Crystal record: Co3RuAg6Cu6 (Pm)

This crystal was built from Co2Ag3Cu3 (R-3m; itself made from Cu by substitution) by replacing 25% of the Co by Ru in an ordered pattern.

The geometry is from PBEsol (420 eV cutoff) under symmetry constraints. Single-point runs followed with the hybrid HSE06. Values from the machine-learned potential MACE-MPA-0 follow a separate relaxation.

Computing times, on virtual CPUs of a shared AMD EPYC server
Method | k-points | One run
PBEsol | 13×7×2 | 4.9 min on 6 CPUs
r2SCAN | 13×7×2 | 3.7 min on 16 CPUs
HSE06 | 12×7×2 | 6.1 min on 16 CPUs
HSE12 | 12×7×2 | 20 min on 16 CPUs
MACE-MPA-0 | n/a | under 1 s on 1 CPU
One run is the wall time to compute the 16-atom cell from scratch, at fixed geometry with those k-points, plus any analysis of its bands, orbitals and charges, which differs between methods.

HSE06 tends to make a metal's bands too wide and its moments too large, so a GGA is often nearer to measurement. Bulk Co3RuAg6Cu6 was computed with parallel spins. At its relaxed geometry under PBEsol, one antiparallel start ends within 15 meV per magnetic atom, so the true order is left open.

The crystal is monoclinic (Pm). Its primitive cell in extended XYZ format, in Å:
16
Lattice="-1.3286 -2.3013 0 -4.0168 2.3191 -0.0006 1.337 -0.7719 -17.4309" pbc="T T T"
Ru -0.009 -1.529 -15.459
Co -1.342 0.775 -15.455
Co -4.013 0.783 -2.028
Co -1.359 0.785 -2.01
Cu 0.003 -0.002 -6.47
Cu -2.675 0.01 -6.47
Cu -2.656 1.533 -10.926
Cu -1.333 -0.764 -10.915
Cu 0.004 -0.003 -0.073
Cu -2.712 0.032 -0.05
Ag -2.683 1.549 -4.256
Ag -1.34 -0.761 -4.248
Ag -4.005 0.778 -8.706
Ag -1.332 0.769 -8.685
Ag 0.013 -0.007 -13.109
Ag -2.651 -0.004 -13.16

At 0 K, MACE-MPA-0 finds no imaginary vibration at the zone centre. In PBEsol it is unstable against its elements.

Method | Formation energy (eV/atom) | Spin moment per atom (μB) | Volume per atom (Å³) | Bulk modulus (GPa)
PBEsol | 0.271 | 0.33 | 13.43 | n/a
HSE06 | n/a | 0.50 | n/a | n/a
MACE-MPA-0 | 0.272 | n/a | 14.38 | 119

It has no band gap in PBEsol. It has none in HSE06 or HSE12 either.